CuRh5Al9 (R3)

This crystal was modelled from Cu2Al3 (P-3m1) by replacing 83.3% of the Cu by Rh in an ordered pattern.

The geometry is from r2SCAN (VASP, 500 eV cutoff) under symmetry constraints. Values from PBEsol (VASP), the machine-learned potential PET-OMat-S and SOGGA11 (VASP) follow a separate relaxation.

Computing times, on virtual CPUs of a shared Intel Xeon server
Method | k-points | One run
r2SCAN (VASP) | 6×6×6 | not given
r2SCAN (GPAW) | 6×6×6 | 6 min on 8 CPUs
PBEsol (VASP) | 6×6×6 | not given
SOGGA11 (VASP) | 6×6×6 | not given
PET-OMat-S | n/a | under 1 s on 1 CPU
One run is the wall time to compute the 15-atom cell from scratch, at fixed geometry with those k-points, plus any analysis of its bands, orbitals and charges, which differs between methods.

SOGGA11 is a GGA of the Minnesota family, which keeps the gradient expansion to second order and was otherwise fitted to molecules. The density of states is a broadened average over interpolated bands, and can be 20% or more from the value at the Fermi level itself.

The crystal is trigonal (R3). Its primitive cell in extended XYZ format, in Å:
15
Lattice="-2.0759 3.5956 5.0964 -2.0759 -3.5956 5.0964 4.1518 0 5.0964" pbc="T T T"
Al -4.112 0.016 10.152
Al -0.034 0.027 5.055
Al -0.006 -0.043 10.152
Al -2.076 -1.199 8.402
Al 0 2.397 8.363
Al 2.076 -1.199 8.407
Al -0.048 -2.425 6.917
Al 2.075 1.254 6.917
Al -2.027 1.171 6.917
Rh -2.076 -1.199 5.917
Rh 0 2.397 5.881
Rh 0.017 -2.464 9.422
Rh 2.009 1.218 9.422
Rh -2.026 1.247 9.422
Cu 2.076 -1.199 5.873

At 0 K, PET-OMat-S finds no imaginary vibration at the zone centre. Its r2SCAN energy of mixing from Cu2Al3 and Rh2Al3 in the P-3m1 structure is −42 meV/atom.

Method | Formation energy (eV/atom) | Volume per atom (Å³) | Bulk modulus (GPa) | Density of states within 0.4 eV of E_F (states/eV per atom)
r2SCAN | −0.818 | 15.22 | n/a | 0.41
PBEsol | −0.747 | 15.14 | n/a | 0.43
PET-OMat-S | −0.756 | 15.55 | 133 | n/a
SOGGA11 | −0.867 | 15.56 | n/a | 0.43

It has no band gap in r2SCAN.